Relaxed structures: GaS

In strained GaS, one Ga atom in 16 was replaced by Sn or Pb. All runs used one cell of 32 atoms, in which the atoms and the lattice normal to the strained plane relaxed.

Sn substituting for Ga in GaS (P63/mmc), under +1% of biaxial strain in the (0001) plane, 1 in 16, relaxed in PBE+D3(BJ) (GPAW):
{"group": "P3m1", "cell": {"a": 7.284, "c": 15.485}, "sites": [["Ga", "1a", 0, 0, 0.156], ["Ga", "1c", "2/3", "1/3", 0.6714], ["Ga", "1c", "2/3", "1/3", 0.8297], ["Ga", "3d", 0.0029, 0.5014, 0.3293], ["Ga", "3d", 0.0031, 0.5015, 0.1698], ["Ga", "3d", 0.1668, 0.3336, 0.6709], ["Ga", "3d", 0.1668, 0.3337, 0.8297], ["S", "1a", 0, 0, 0.6009], ["S", "1a", 0, 0, 0.8995], ["S", "1c", "2/3", "1/3", 0.1026], ["S", "1c", "2/3", "1/3", 0.3976], ["S", "3d", 0.1721, 0.3441, 0.095], ["S", "3d", 0.179, 0.3581, 0.4076], ["S", "3d", 0.5, 0.0001, 0.8998], ["S", "3d", 0.5002, 0.0005, 0.601], ["Sn", "1a", 0, 0, 0.3328]]}

Pb substituting for Ga in GaS (P63/mmc), under +1% of biaxial strain in the (0001) plane, 1 in 16, relaxed in PBE+D3(BJ) (GPAW):
{"group": "P3m1", "cell": {"a": 7.284, "c": 15.539}, "sites": [["Ga", "1a", 0, 0, 0.1445], ["Ga", "1c", "2/3", "1/3", 0.6718], ["Ga", "1c", "2/3", "1/3", 0.8295], ["Ga", "3d", 0.0044, 0.5022, 0.1716], ["Ga", "3d", 0.0071, 0.5036, 0.3314], ["Ga", "3d", 0.1668, 0.3335, 0.6715], ["Ga", "3d", 0.1669, 0.3337, 0.8298], ["Pb", "1a", 0, 0, 0.3254], ["S", "1a", 0, 0, 0.6018], ["S", "1a", 0, 0, 0.8996], ["S", "1c", "2/3", "1/3", 0.1051], ["S", "1c", "2/3", "1/3", 0.3964], ["S", "3d", 0.1756, 0.3513, 0.0931], ["S", "3d", 0.1798, 0.3596, 0.4097], ["S", "3d", 0.5002, 0.0004, 0.8995], ["S", "3d", 0.5003, 0.0005, 0.602]]}
